Relaxed structures: CaSeO4

In CaSeO4, one Se atom in 4 was replaced by S, V or Te. All runs used one cell of 24 atoms, in which the atoms and the lattice relaxed.

CaSeO4 (Cmce), relaxed in SOGGA (VASP):
{"group": "Cmce", "cell": {"a": 7.217, "b": 14.419, "c": 6.352}, "sites": [["Ca", "8f", 0, 0.1252, 0.8797], ["O", "8f", 0, 0.0382, 0.2069], ["O", "8f", 0, 0.2189, 0.2372], ["O", "16g", 0.1794, 0.1192, 0.5468], ["Se", "8f", 0, 0.1232, 0.3832]]}

CaSeO4 (Cmce), relaxed in r2SCAN+D3(BJ)-ATM (our DFT code):
{"group": "Cmce", "cell": {"a": 7.177, "b": 14.352, "c": 6.357}, "sites": [["Ca", "8f", 0, 0.125, 0.8795], ["O", "8f", 0, 0.0382, 0.2097], ["O", "8f", 0, 0.2184, 0.2391], ["O", "16g", 0.1791, 0.1193, 0.5433], ["Se", "8f", 0, 0.1231, 0.3828]]}

CaSeO4 (Cmce), relaxed in PBEsol+U (SIESTA) (doubtful: the pseudopotential, basis or grid may have caused an error):
{"group": "Cmce", "cell": {"a": 7.278, "b": 14.511, "c": 6.372}, "sites": [["Ca", "8f", 0, 0.1266, 0.8816], ["O", "8f", 0, 0.0375, 0.2015], ["O", "8f", 0, 0.2195, 0.2332], ["O", "16g", 0.1799, 0.1188, 0.5533], ["Se", "8f", 0, 0.1227, 0.3838]]}

S substituting for Se in CaSeO4 (Cmce), 1 in 4, relaxed in HSE06 (our DFT code):
24
Lattice="0 0.0059 -6.345 -7.187 0 0 -3.5935 7.2058 -0.0067" pbc="T T T"
O -4.871 1.726 -6.022
O -2.316 1.726 -6.022
Ca -7.187 1.796 -5.574
Se -7.187 5.42 -5.635
O -3.594 6.64 -5.049
O -3.594 4.063 -4.8
O -7.187 4.056 -4.736
O -7.187 6.626 -4.535
Ca -3.594 1.799 -3.879
Se -3.594 5.444 -3.933
O -6.006 1.722 -3.333
O -1.181 1.722 -3.333
O -9.502 5.517 -2.92
O -4.872 5.517 -2.92
S -7.187 1.791 -2.447
Ca -7.187 5.345 -2.441
O -3.594 0.574 -1.795
O -7.187 3.049 -1.674
O -3.594 3.149 -1.598
O -7.187 0.694 -1.458
Ca -3.594 5.463 -0.81
Se -3.594 1.784 -0.697
O -8.466 5.459 -0.305
O -5.908 5.459 -0.305

S substituting for Se in CaSeO4 (Cmce), 1 in 4, relaxed in PBEsol (our DFT code):
24
Lattice="0 0.0028 -6.2872 -7.1594 0 0 -3.5797 7.1603 -0.0032" pbc="T T T"
O -4.866 1.714 -5.95
O -2.293 1.714 -5.95
Se -7.159 5.39 -5.567
Ca -7.159 1.796 -5.528
O -3.58 6.632 -5.025
O -3.58 4.032 -4.809
O -7.159 4.02 -4.64
O -7.159 6.614 -4.458
Se -3.58 5.415 -3.906
Ca -3.58 1.797 -3.847
O -5.969 1.712 -3.312
O -1.191 1.712 -3.312
O -9.45 5.477 -2.875
O -4.869 5.477 -2.875
S -7.159 1.77 -2.415
Ca -7.159 5.298 -2.409
O -3.58 0.537 -1.805
O -7.159 3.027 -1.611
O -3.58 3.136 -1.633
O -7.159 0.653 -1.428
Ca -3.58 5.422 -0.8
Se -3.58 1.767 -0.702
O -8.448 5.423 -0.314
O -5.871 5.423 -0.314

S substituting for Se in CaSeO4 (Cmce), 1 in 4, relaxed in r2SCAN (our DFT code):
24
Lattice="0 0.0034 -6.3108 -7.1578 0 0 -3.5789 7.16 -0.0039" pbc="T T T"
O -4.862 1.715 -5.992
O -2.296 1.715 -5.992
Ca -7.158 1.798 -5.55
Se -7.158 5.392 -5.585
O -3.579 6.632 -5.029
O -3.579 4.041 -4.817
O -7.158 4.03 -4.665
O -7.158 6.615 -4.492
Ca -3.579 1.796 -3.862
Se -3.579 5.417 -3.923
O -5.971 1.713 -3.311
O -1.187 1.713 -3.311
O -9.451 5.476 -2.904
O -4.864 5.476 -2.904
S -7.158 1.768 -2.422
Ca -7.158 5.304 -2.416
O -3.579 0.537 -1.798
O -7.158 3.018 -1.621
O -3.579 3.127 -1.631
O -7.158 0.651 -1.446
Ca -3.579 5.423 -0.804
Se -3.579 1.764 -0.708
O -8.442 5.42 -0.296
O -5.873 5.42 -0.296

S substituting for Se in CaSeO4 (Cmce), 1 in 4, relaxed in SOGGA (VASP):
24
Lattice="0 0.0018 -6.2876 -7.1648 0 0 -3.5824 7.1576 -0.0021" pbc="T T T"
O -4.873 1.713 -5.947
O -2.291 1.713 -5.947
Se -7.165 5.389 -5.562
Ca -7.165 1.8 -5.529
O -3.582 6.639 -5.031
O -3.582 4.028 -4.822
O -7.165 4.016 -4.626
O -7.165 6.619 -4.451
Se -3.582 5.415 -3.91
Ca -3.582 1.799 -3.847
O -5.975 1.711 -3.307
O -1.19 1.711 -3.307
O -9.453 5.475 -2.874
O -4.876 5.475 -2.874
S -7.165 1.766 -2.413
Ca -7.165 5.29 -2.405
O -3.582 0.527 -1.809
O -7.165 3.02 -1.605
O -3.582 3.137 -1.644
O -7.165 0.648 -1.431
Ca -3.582 5.422 -0.802
Se -3.582 1.764 -0.704
O -8.458 5.418 -0.314
O -5.872 5.418 -0.314

S substituting for Se in CaSeO4 (Cmce), 1 in 4, relaxed in r2SCAN+D3(BJ)-ATM (our DFT code):
24
Lattice="0 0.0034 -6.2929 -7.1305 0 0 -3.5653 7.1302 -0.0039" pbc="T T T"
O -4.847 1.709 -5.977
O -2.283 1.709 -5.977
Se -7.131 5.37 -5.565
Ca -7.131 1.794 -5.534
O -3.565 6.612 -5.018
O -3.565 4.023 -4.814
O -7.131 4.011 -4.641
O -7.131 6.594 -4.476
Ca -3.565 1.792 -3.852
Se -3.565 5.396 -3.916
O -5.944 1.708 -3.3
O -1.186 1.708 -3.3
O -9.411 5.452 -2.898
O -4.85 5.452 -2.898
S -7.131 1.759 -2.412
Ca -7.131 5.28 -2.406
O -3.565 0.527 -1.796
O -7.131 3.006 -1.606
O -3.565 3.116 -1.635
O -7.131 0.641 -1.44
Ca -3.565 5.399 -0.803
Se -3.565 1.756 -0.709
O -8.414 5.395 -0.293
O -5.847 5.395 -0.293

V substituting for Se in CaSeO4 (Cmce), 1 in 4, spin-polarized, relaxed in HSE06 (our DFT code):
24
Lattice="0 0.0466 -6.453 -7.2307 0 0 -3.6154 7.2972 -0.0529" pbc="T T T"
O -4.9 1.808 -6.222
O -2.331 1.808 -6.222
Se -7.231 5.509 -5.775
Ca -7.231 1.784 -5.631
O -3.615 6.706 -5.076
O -7.231 4.129 -4.905
O -3.615 4.125 -4.868
O -7.231 6.713 -4.663
Ca -3.615 1.826 -4.069
Se -3.615 5.492 -3.979
O -5.908 1.737 -3.506
O -1.323 1.737 -3.506
O -9.563 5.563 -2.967
O -4.899 5.563 -2.967
V -7.231 1.724 -2.504
Ca -7.231 5.629 -2.502
O -3.615 0.647 -1.894
O -3.615 3.227 -1.646
O -7.231 3.323 -1.61
O -7.231 0.559 -1.308
Se -3.615 1.845 -0.779
Ca -3.615 5.539 -0.798
O -8.511 5.565 -0.337
O -5.951 5.565 -0.337

V substituting for Se in CaSeO4 (Cmce), 1 in 4, spin-polarized, relaxed in PBEsol (our DFT code):
24
Lattice="0 0.0265 -6.3535 -7.232 0 0 -3.616 7.2099 -0.03" pbc="T T T"
O -4.909 1.725 -6.124
O -2.323 1.725 -6.124
Ca -7.232 1.809 -5.59
Se -7.232 5.445 -5.632
O -3.616 6.687 -4.993
O -3.616 4.088 -4.86
O -7.232 4.06 -4.719
O -7.232 6.656 -4.506
Ca -3.616 1.814 -4.012
Se -3.616 5.441 -3.904
O -5.89 1.786 -3.483
O -1.342 1.786 -3.483
O -9.553 5.478 -2.877
O -4.911 5.478 -2.877
V -7.232 1.797 -2.43
Ca -7.232 5.409 -2.425
O -3.616 0.558 -1.923
O -3.616 3.166 -1.693
O -7.232 3.217 -1.49
O -7.232 0.51 -1.299
Se -3.616 1.775 -0.803
Ca -3.616 5.416 -0.749
O -8.527 5.507 -0.303
O -5.937 5.507 -0.303

V substituting for Se in CaSeO4 (Cmce), 1 in 4, spin-polarized, relaxed in r2SCAN (our DFT code):
24
Lattice="0 0.0499 -6.3914 -7.2277 0 0 -3.6139 7.2312 -0.0567" pbc="T T T"
O -4.905 1.796 -6.171
O -2.323 1.796 -6.171
Se -7.228 5.474 -5.703
Ca -7.228 1.815 -5.601
O -3.614 6.71 -5.032
O -3.614 4.116 -4.893
O -7.228 4.11 -4.786
O -7.228 6.7 -4.608
Ca -3.614 1.834 -4.033
Se -3.614 5.466 -3.956
O -5.89 1.764 -3.478
O -1.338 1.764 -3.478
O -9.55 5.508 -2.941
O -4.905 5.508 -2.941
Ca -7.228 5.501 -2.487
V -7.228 1.734 -2.448
O -3.614 0.582 -1.896
O -3.614 3.177 -1.701
O -7.228 3.251 -1.519
O -7.228 0.515 -1.288
Se -3.614 1.804 -0.799
Ca -3.614 5.453 -0.785
O -8.516 5.498 -0.331
O -5.939 5.498 -0.331

V substituting for Se in CaSeO4 (Cmce), 1 in 4, spin-polarized, relaxed in SOGGA (VASP):
24
Lattice="0 0.0265 -6.351 -7.2404 0 0 -3.6202 7.2103 -0.03" pbc="T T T"
O -4.918 1.725 -6.119
O -2.322 1.725 -6.119
Ca -7.24 1.814 -5.589
Se -7.24 5.448 -5.626
O -3.62 6.697 -4.997
O -3.62 4.089 -4.873
O -7.24 4.06 -4.703
O -7.24 6.665 -4.499
Ca -3.62 1.82 -4.01
Se -3.62 5.444 -3.906
O -5.896 1.791 -3.479
O -1.344 1.791 -3.479
O -9.561 5.476 -2.875
O -4.92 5.476 -2.875
V -7.24 1.796 -2.426
Ca -7.24 5.402 -2.423
O -3.62 0.548 -1.928
O -3.62 3.165 -1.707
O -7.24 3.211 -1.473
O -7.24 0.502 -1.304
Se -3.62 1.771 -0.806
Ca -3.62 5.411 -0.75
O -8.541 5.506 -0.305
O -5.94 5.506 -0.305

V substituting for Se in CaSeO4 (Cmce), 1 in 4, spin-polarized, relaxed in r2SCAN+D3(BJ)-ATM (our DFT code):
24
Lattice="0 0.05 -6.3706 -7.1989 0 0 -3.5994 7.2042 -0.0568" pbc="T T T"
O -4.89 1.794 -6.155
O -2.309 1.794 -6.155
Se -7.199 5.454 -5.681
Ca -7.199 1.811 -5.579
O -3.599 6.693 -5.019
O -3.599 4.1 -4.892
O -7.199 4.095 -4.757
O -7.199 6.685 -4.593
Ca -3.599 1.832 -4.022
Se -3.599 5.446 -3.949
O -5.864 1.762 -3.462
O -1.335 1.762 -3.462
O -9.508 5.483 -2.935
O -4.89 5.483 -2.935
Ca -7.199 5.475 -2.48
V -7.199 1.726 -2.434
O -3.599 0.573 -1.893
O -3.599 3.167 -1.709
O -7.199 3.239 -1.486
O -7.199 0.502 -1.284
Se -3.599 1.798 -0.802
Ca -3.599 5.428 -0.784
O -8.486 5.474 -0.33
O -5.912 5.474 -0.33

V substituting for Se in CaSeO4 (Cmce), 1 in 4, spin-polarized, relaxed in PBEsol+U (SIESTA):
24
Lattice="0 0.0304 -6.3739 -7.2903 0 0 -3.6451 7.2449 -0.0344" pbc="T T T"
O -4.957 1.724 -6.113
O -2.334 1.724 -6.113
Ca -7.29 1.844 -5.626
Se -7.29 5.486 -5.649
O -3.645 6.749 -5.04
O -3.645 4.105 -4.919
O -7.29 4.07 -4.695
O -7.29 6.708 -4.477
Ca -3.645 1.848 -4.025
Se -3.645 5.48 -3.913
O -5.94 1.807 -3.511
O -1.35 1.807 -3.511
O -9.621 5.508 -2.843
O -4.959 5.508 -2.843
V -7.29 1.797 -2.442
Ca -7.29 5.4 -2.44
O -3.645 0.537 -1.982
O -3.645 3.194 -1.743
O -7.29 3.214 -1.465
O -7.29 0.5 -1.302
Se -3.645 1.771 -0.819
Ca -3.645 5.431 -0.738
O -8.604 5.546 -0.345
O -5.977 5.546 -0.345

Te substituting for Se in CaSeO4 (Cmce), 1 in 4, relaxed in HSE06 (our DFT code):
24
Lattice="0 -0.0262 -6.5452 -7.2687 0 0 -3.6344 7.2871 0.0297" pbc="T T T"
O -4.919 1.69 -6.328
O -2.35 1.69 -6.328
Ca -7.269 1.754 -5.761
Se -7.269 5.448 -5.759
O -3.634 6.632 -5.061
O -7.269 4.041 -4.933
O -3.634 4.063 -4.827
O -7.269 6.617 -4.61
Ca -3.634 1.74 -4.167
Se -3.634 5.437 -3.94
O -5.896 1.702 -3.694
O -1.373 1.702 -3.694
O -9.621 5.534 -2.925
O -4.917 5.534 -2.925
Te -7.269 1.793 -2.531
Ca -7.269 5.56 -2.401
O -3.634 0.653 -1.938
O -3.634 3.231 -1.608
O -7.269 3.307 -1.556
O -7.269 0.511 -1.259
Se -3.634 1.824 -0.79
Ca -3.634 5.467 -0.696
O -8.55 5.6 -0.227
O -5.987 5.6 -0.227

Te substituting for Se in CaSeO4 (Cmce), 1 in 4, relaxed in PBEsol (our DFT code):
24
Lattice="0 -0.0184 -6.4582 -7.249 0 0 -3.6245 7.2494 0.0209" pbc="T T T"
O -4.919 1.699 -6.233
O -2.33 1.699 -6.233
Ca -7.249 1.785 -5.687
Se -7.249 5.443 -5.674
O -3.624 6.648 -5.024
O -7.249 4.046 -4.787
O -3.624 4.056 -4.846
O -7.249 6.644 -4.532
Ca -3.624 1.767 -4.103
Se -3.624 5.425 -3.91
O -5.869 1.711 -3.666
O -1.38 1.711 -3.666
O -9.581 5.498 -2.874
O -4.917 5.498 -2.874
Te -7.249 1.771 -2.479
Ca -7.249 5.5 -2.388
O -3.624 0.597 -1.943
O -3.624 3.198 -1.678
O -7.249 3.278 -1.452
O -7.249 0.463 -1.208
Se -3.624 1.799 -0.802
Ca -3.624 5.408 -0.692
O -8.541 5.563 -0.249
O -5.957 5.563 -0.249

Te substituting for Se in CaSeO4 (Cmce), 1 in 4, relaxed in r2SCAN (our DFT code):
24
Lattice="0 -0.019 -6.4835 -7.2476 0 0 -3.6238 7.2531 0.0216" pbc="T T T"
O -4.915 1.702 -6.273
O -2.333 1.702 -6.273
Ca -7.248 1.779 -5.705
Se -7.248 5.448 -5.695
O -3.624 6.65 -5.028
O -3.624 4.066 -4.855
O -7.248 4.056 -4.817
O -7.248 6.646 -4.565
Ca -3.624 1.766 -4.119
Se -3.624 5.428 -3.928
O -5.87 1.713 -3.66
O -1.377 1.713 -3.66
O -9.583 5.498 -2.905
O -4.913 5.498 -2.905
Te -7.248 1.772 -2.486
Ca -7.248 5.504 -2.398
O -3.624 0.598 -1.932
O -3.624 3.189 -1.675
O -7.248 3.274 -1.47
O -7.248 0.465 -1.229
Se -3.624 1.798 -0.805
Ca -3.624 5.411 -0.696
O -8.536 5.565 -0.232
O -5.959 5.565 -0.232

Te substituting for Se in CaSeO4 (Cmce), 1 in 4, relaxed in SOGGA (VASP):
24
Lattice="0 -0.0178 -6.4525 -7.2599 0 0 -3.6299 7.2522 0.0201" pbc="T T T"
O -4.93 1.705 -6.226
O -2.33 1.705 -6.226
Ca -7.26 1.794 -5.681
Se -7.26 5.449 -5.665
O -3.63 6.663 -5.026
O -3.63 4.061 -4.858
O -7.26 4.052 -4.762
O -7.26 6.66 -4.525
Ca -3.63 1.776 -4.097
Se -3.63 5.432 -3.911
O -5.877 1.714 -3.664
O -1.383 1.714 -3.664
O -9.593 5.5 -2.87
O -4.927 5.5 -2.87
Te -7.26 1.769 -2.473
Ca -7.26 5.493 -2.389
O -3.63 0.584 -1.946
O -3.63 3.194 -1.699
O -7.26 3.275 -1.434
O -7.26 0.454 -1.202
Se -3.63 1.796 -0.806
Ca -3.63 5.403 -0.694
O -8.556 5.561 -0.251
O -5.963 5.561 -0.251

Te substituting for Se in CaSeO4 (Cmce), 1 in 4, relaxed in r2SCAN+D3(BJ)-ATM (our DFT code):
24
Lattice="0 -0.018 -6.4605 -7.2214 0 0 -3.6107 7.2229 0.0205" pbc="T T T"
O -4.901 1.699 -6.255
O -2.32 1.699 -6.255
Ca -7.221 1.777 -5.683
Se -7.221 5.429 -5.671
O -3.611 6.633 -5.013
O -3.611 4.051 -4.853
O -7.221 4.043 -4.784
O -7.221 6.631 -4.547
Ca -3.611 1.765 -4.105
Se -3.611 5.408 -3.919
O -5.846 1.71 -3.645
O -1.376 1.71 -3.645
O -9.544 5.472 -2.897
O -4.899 5.472 -2.897
Te -7.221 1.764 -2.472
Ca -7.221 5.476 -2.392
O -3.611 0.584 -1.928
O -3.611 3.173 -1.687
O -7.221 3.26 -1.449
O -7.221 0.452 -1.221
Se -3.611 1.788 -0.808
Ca -3.611 5.381 -0.695
O -8.509 5.541 -0.229
O -5.934 5.541 -0.229
